WNi3Cu2 (P4/mmm)

WNi3Cu2 was built from WNi3Zn2 (P4/mmm) by replacing Zn by Cu.

Method
The geometry is from r2SCAN (our DFT code, 500 eV cutoff) under symmetry constraints. Values from PBEsol (our DFT code) follow a separate relaxation.

Computing times, on virtual CPUs of a shared AMD EPYC server
Method | k-points | One run
r2SCAN (our DFT code) | 15×15×4 | 66 s on 1 CPU
PBEsol (our DFT code) | 15×15×4 | 43 s on 1 CPU
TPSS (VASP) | 15×15×4 | not given
HSE06 (our DFT code) | 12×12×3 | 67 s on 4 CPUs
One run is the wall time to compute the 6-atom cell from scratch, at fixed geometry with those k-points, plus any analysis of its bands, orbitals and charges, which differs between methods.

The properties listed below are for a state with no moment on Ni. The plasma energy is the unscreened one, from the bands' slopes on the Fermi surface, which was sampled on a fine grid of its own, and not on the k-mesh. It is not the plasmon's energy, which is shifted by transitions between bands. Among metals that have been measured, Drude fits to optical data mostly come within 10% of such values for simple and noble metals. They are up to about 40% lower for transition metals and their compounds, and lower still for strongly correlated ones. The mean over directions is a root mean square. Spin-orbit coupling can matter with W: in tests on metals with 5d elements, it lowered the plasma energy by 5% typically and 17% at most. The resistivity is only the part that phonons cause in a perfect, ordered crystal, by the Boltzmann equation with harmonic phonons and no thermal expansion. In tests, half of 74 compounds measured 1.1 to 2 times r2SCAN's value, or 1.2 to 2.1 times PBEsol's, in part from their defects. A quarter measured more, carbides often several times as much, and a few about a third less than was computed. Spin-orbit coupling is left out, and can matter with W: in tests with Ta, W, Re, Ir and Pt, leaving it out put the resistivity 4 to 36% low. The mean over directions is the inverse of the mean conductivity, and is near a polycrystal's value.

Structure
The crystal is tetragonal (P4/mmm). Its primitive cell in extended XYZ format, in Å:
6
Lattice="2.6423 0 0 0 2.6423 0 0 0 10.0134" pbc="T T T"
Ni 1.321 1.321 5.007
Ni 1.321 1.321 1.808
Ni 1.321 1.321 8.206
Cu 0 0 3.44
Cu 0 0 6.573
W 0 0 0

Properties
Property | r2SCAN | PBEsol
Formation energy (eV/atom) | 0.068 | 0.020
Volume per atom (Å³) | 11.65 | 11.56
Resistivity from phonons at 300 K (mean over directions), in μΩ cm | 13.9 | 13.4
Drude plasma energy (mean over directions), in eV | 4.92 | 4.90

It has no band gap in r2SCAN, and the states at the Fermi level are mainly Ni d. It has none in HSE06 either.

Stability
At 0 K, r2SCAN finds no imaginary vibration in a supercell of 300 atoms. In r2SCAN it is unstable against its elements.